Relaxed structures: W2MoSe3STe2

The Se and S atoms of W2MoSe3STe2 were arranged in different patterns on the sites that they share. All patterns used one cell of 18 atoms with 8 of these sites, and the atoms and the lattice relaxed.

W2MoSe3STe2 (P1), Cm order with 42% unlike pairs, relaxed in HSE06+D3 (VASP):
18
Lattice="6.6424 0.0004 -0.0004 0.0004 6.9917 -0.0325 -1.6612 -2.4016 8.2764" pbc="T T T"
W 0 6.907 0.005
W 3.322 6.907 0.005
S 0 4.954 1.389
S 3.321 4.954 1.389
Se 0 1.016 2.293
Se 3.321 1.016 2.293
W 1.661 6.145 2.663
W 4.982 6.146 2.663
Se 1.661 4.058 4.063
Se 4.982 4.058 4.063
Te 1.66 0.409 5.065
Te 4.981 0.41 5.065
Mo 0 5.342 5.458
Mo 3.321 5.343 5.458
Se 0 3.242 6.876
Se 3.321 3.243 6.875
Te -0.001 -0.412 7.891
Te 3.321 -0.412 7.891

W2MoSe3STe2 (started in P1), Cm order with 42% unlike pairs, relaxed in rev-vdW-DF2 (Quantum ESPRESSO):
{"group": "Cm", "cell": {"a": 17.457, "b": 3.365, "c": 6.967, "beta": 106.73}, "sites": [["Mo", "2a", 0.3317, 0, 0.9911], ["S", "2a", 0.0848, 0, 0.7627], ["Se", "2a", 0.1395, 0, 0.2446], ["Se", "2a", 0.2462, 0.5, 0.7455], ["Se", "2a", 0.4166, 0, 0.7463], ["Te", "2a", 0.3069, 0.5, 0.2744], ["Te", "2a", 0.4782, 0, 0.2748], ["W", "2a", 0.0025, 0, 0.9889], ["W", "2a", 0.1624, 0.5, 0.99]]}

W2MoSe3STe2 (started in P1), Cm order with 42% unlike pairs, relaxed in r2SCAN+D3(BJ) (VASP):
{"group": "Cm", "cell": {"a": 17.426, "b": 3.358, "c": 6.961, "beta": 106.72}, "sites": [["Mo", "2a", 0.3315, 0, 0.9914], ["S", "2a", 0.0852, 0, 0.7654], ["Se", "2a", 0.1393, 0, 0.243], ["Se", "2a", 0.2462, 0.5, 0.7476], ["Se", "2a", 0.417, 0, 0.7488], ["Te", "2a", 0.3065, 0.5, 0.2709], ["Te", "2a", 0.4776, 0, 0.2709], ["W", "2a", 0.0026, 0, 0.9895], ["W", "2a", 0.1625, 0.5, 0.9907]]}

W2MoSe3STe2 (P1), P1 order with 46% unlike pairs, relaxed in rev-vdW-DF2 (Quantum ESPRESSO):
18
Lattice="6.7252 -0.0036 -0.0003 -0.0036 6.9613 0.0097 -1.6804 -2.3365 8.3979" pbc="T T T"
W 3.385 6.868 0.011
Se -0.001 4.748 1.43
Se 3.356 4.744 1.428
Se 0.005 1.006 2.291
Se 3.361 1.009 2.293
W 1.682 6.111 2.791
W 5.037 6.116 2.767
Se 5.031 4.037 4.226
S 1.685 4.194 4.259
Te 1.689 0.544 5.131
Te 5.039 0.488 5.131
Mo 0.023 5.374 5.568
Mo 3.333 5.363 5.603
Se 0.003 3.257 6.999
S 3.353 3.399 7.049
Te 0.002 -0.342 7.985
Te 3.364 -0.291 7.997
W 5.015 4.529 8.402

W2MoSe3STe2 (P1), P1 order with 46% unlike pairs, relaxed in r2SCAN+D3(BJ) (VASP):
18
Lattice="6.7112 -0.0034 -0.0004 -0.0034 6.9543 0.0073 -1.6771 -2.3371 8.3828" pbc="T T T"
W 3.377 6.866 0.01
Se -0.001 4.76 1.429
Se 3.349 4.756 1.427
Se 0.004 0.993 2.286
Se 3.354 0.996 2.288
W 1.678 6.107 2.786
W 5.027 6.11 2.762
Se 5.02 4.044 4.215
S 1.681 4.201 4.248
Te 1.685 0.517 5.118
Te 5.029 0.464 5.116
Mo 0.022 5.369 5.555
Mo 3.327 5.36 5.59
Se 0.003 3.267 6.99
S 3.346 3.408 7.04
Te 0.002 -0.366 7.964
Te 3.357 -0.316 7.977
W 5.005 4.527 8.386

W2MoSe3STe2 (P1), P1 order with 38% unlike pairs, relaxed in HSE06+D3 (VASP):
18
Lattice="6.6433 0.0006 0 0.0006 7.0314 0.0006 -1.6611 -2.375 8.2743" pbc="T T T"
W 0 6.968 0.015
W 3.323 6.953 0.066
Se 0 4.862 1.392
S 3.323 4.974 1.42
S 3.322 0.885 2.247
Se 0 0.999 2.284
W 1.705 6.204 2.699
W 4.94 6.205 2.701
Se 1.67 4.135 4.12
Se 4.973 4.137 4.125
Te 1.667 0.464 5.051
Te 4.975 0.462 5.056
Mo 0.004 5.435 5.491
Mo 3.317 5.432 5.507
Se 0.009 3.333 6.9
Se 3.313 3.328 6.906
Te 0.011 -0.371 7.898
Te 3.311 -0.369 7.908

W2MoSe3STe2 (P1), P1 order with 38% unlike pairs, relaxed in rev-vdW-DF2 (Quantum ESPRESSO):
18
Lattice="6.7312 0.0007 0.0001 0.0007 7.0062 -0.0318 -1.6829 -2.4046 8.3782" pbc="T T T"
W 0 6.938 -0.014
W 3.367 6.921 0.039
Se 0 4.81 1.38
S 3.367 4.92 1.405
S 3.365 0.895 2.274
Se 0 1.009 2.313
W 1.73 6.169 2.695
W 5.003 6.17 2.697
Se 1.694 4.074 4.134
Se 5.04 4.076 4.139
Te 1.689 0.476 5.112
Te 5.042 0.474 5.118
Mo 0.006 5.384 5.527
Mo 3.362 5.382 5.543
Se 0.009 3.262 6.958
Se 3.357 3.258 6.964
Te 0.012 -0.372 8.002
Te 3.352 -0.369 8.012

W2MoSe3STe2 (P1), P1 order with 38% unlike pairs, relaxed in r2SCAN+D3(BJ) (VASP):
18
Lattice="6.7166 0.0006 0.0003 0.0005 6.9965 -0.0333 -1.679 -2.4031 8.3656" pbc="T T T"
W 0 6.933 -0.014
W 3.36 6.915 0.04
Se 0 4.82 1.381
S 3.36 4.927 1.407
S 3.358 0.885 2.27
Se 0 0.996 2.307
W 1.727 6.162 2.691
W 4.991 6.163 2.694
Se 1.69 4.081 4.126
Se 5.028 4.082 4.131
Te 1.686 0.452 5.099
Te 5.031 0.45 5.105
Mo 0.005 5.378 5.515
Mo 3.354 5.376 5.531
Se 0.01 3.272 6.953
Se 3.35 3.267 6.959
Te 0.012 -0.396 7.983
Te 3.346 -0.392 7.992

W2MoSe3STe2 (P1), Cm order with 17% unlike pairs, relaxed in HSE06+D3 (VASP):
18
Lattice="6.643 0.0003 -0.0006 0.0004 7.0708 0.055 -1.6617 -2.3215 8.2715" pbc="T T T"
W 0 7.011 0.098
W 3.322 7.012 0.098
Se 0 4.884 1.45
Se 3.322 4.884 1.45
S 0 0.875 2.233
S 3.321 0.875 2.233
W 1.661 6.272 2.758
W 4.982 6.272 2.757
Se 1.661 4.229 4.207
Se 4.982 4.229 4.207
Te 1.66 0.535 5.033
Te 4.982 0.535 5.033
Mo 0 -1.527 5.505
Mo 3.321 -1.527 5.505
Se -0.001 3.439 6.955
Se 3.321 3.439 6.955
Te -0.001 -0.303 7.912
Te 3.32 -0.303 7.912

W2MoSe3STe2 (started in P1), Cm order with 17% unlike pairs, relaxed in rev-vdW-DF2 (Quantum ESPRESSO):
{"group": "Cm", "cell": {"a": 17.394, "b": 3.365, "c": 7.044, "beta": 105.44}, "sites": [["Mo", "2a", 0.3327, 0, 0.0018], ["S", "2a", 0.1345, 0, 0.2152], ["Se", "2a", 0.085, 0, 0.7421], ["Se", "2a", 0.2511, 0.5, 0.7593], ["Se", "2a", 0.4177, 0, 0.7567], ["Te", "2a", 0.3037, 0.5, 0.2806], ["Te", "2a", 0.4781, 0, 0.2757], ["W", "2a", 0.0029, 0, 0.9924], ["W", "2a", 0.1631, 0.5, 0.9945]]}

W2MoSe3STe2 (started in P1), Cm order with 17% unlike pairs, relaxed in r2SCAN+D3(BJ) (VASP):
{"group": "Cm", "cell": {"a": 17.375, "b": 3.358, "c": 7.033, "beta": 105.51}, "sites": [["Mo", "2a", 0.1674, 0.5, 0.9979], ["S", "2a", 0.3655, 0.5, 0.7861], ["Se", "2a", 0.082, 0.5, 0.2409], ["Se", "2a", 0.2491, 0, 0.239], ["Se", "2a", 0.4149, 0.5, 0.2555], ["Te", "2a", 0.0223, 0.5, 0.7275], ["Te", "2a", 0.1965, 0, 0.7226], ["W", "2a", 0.3368, 0, 0.0053], ["W", "2a", 0.497, 0.5, 0.0068]]}
